ZrTi3Ag2Cu2 (I4mm)

This crystal was derived from Hf2AgCu (P4mm) by replacing Hf by Ti, then replacing 25% of the Ti by Zr in an ordered pattern.

Method
We optimised the atoms and lattice with plane-wave r2SCAN in our DFT code, keeping the symmetry. We then ran RPA@r2SCAN (VASP) on the result. For comparison we relaxed it with PBEsol (our DFT code) and the machine-learned potential PET-OMat-S.

Computing times, on virtual CPUs of a shared AMD EPYC server
Method | k-points | One run
r2SCAN (our DFT code) | 9×9×9 | 2 min on 1 CPU
PBEsol (our DFT code) | 9×9×9 | 75 s on 1 CPU
r2SCAN (our DFT code, second run) | 9×9×9 | 86 s on 1 CPU
RPA@r2SCAN (VASP) | n/a | not given
PET-OMat-S | n/a | under 1 s on 1 CPU
One run is the wall time to compute the 8-atom cell from scratch, at fixed geometry with those k-points, plus any analysis of its bands, orbitals and charges, which differs between methods. The RPA's time for a cell covers about twenty starts of its program, on the primitive cell and several k-meshes, which count as one run.

The RPA's numerical error is about 5 meV per atom in a crystal with a clear gap and 15 in one without, or at times three times that, so it doesn't resolve smaller differences. The density of states is a broadened average over interpolated bands, and can be 20% or more from the value at the Fermi level itself.

Properties
Property | r2SCAN | PBEsol | RPA@r2SCAN | PET-OMat-S
Formation energy (eV/atom) | −0.068 | −0.089 | −0.074 | −0.080
Volume per atom (Å³) | 16.31 | 15.90 | n/a | 16.59
Bulk modulus (GPa) | n/a | 134 | n/a | 112
Density of states within 0.4 eV of E_F (states/eV per atom) | 0.58 | 0.61 | n/a | n/a
Shear modulus (GPa) | n/a | 56 | n/a | 45
Debye temperature from elasticity (K) | n/a | 362 | n/a | 326

It has no band gap in r2SCAN.

Stability
At 0 K, r2SCAN finds no imaginary vibration at the zone centre. Its r2SCAN energy of mixing from Ti2AgCu and Zr2AgCu in the P4mm structure is +19 meV/atom. In RPA@r2SCAN (VASP), at the r2SCAN geometry, this crystal's energy of mixing from Ti2AgCu and Zr2AgCu in the P4mm structure is 16.6 meV/atom.

Structure
Tetragonal, I4mm (No. 107), with a = 4.554 Å, c = 12.580 Å
Cu 2a (0, 0, 0.2546), 2a (0, 0, 0.7522)
Ag 4b (0, 1/2, 0.3697)
Zr 2a (0, 0, 0.0050)
Ti 2a (0, 0, 0.5107), 4b (0, 1/2, 0.1467)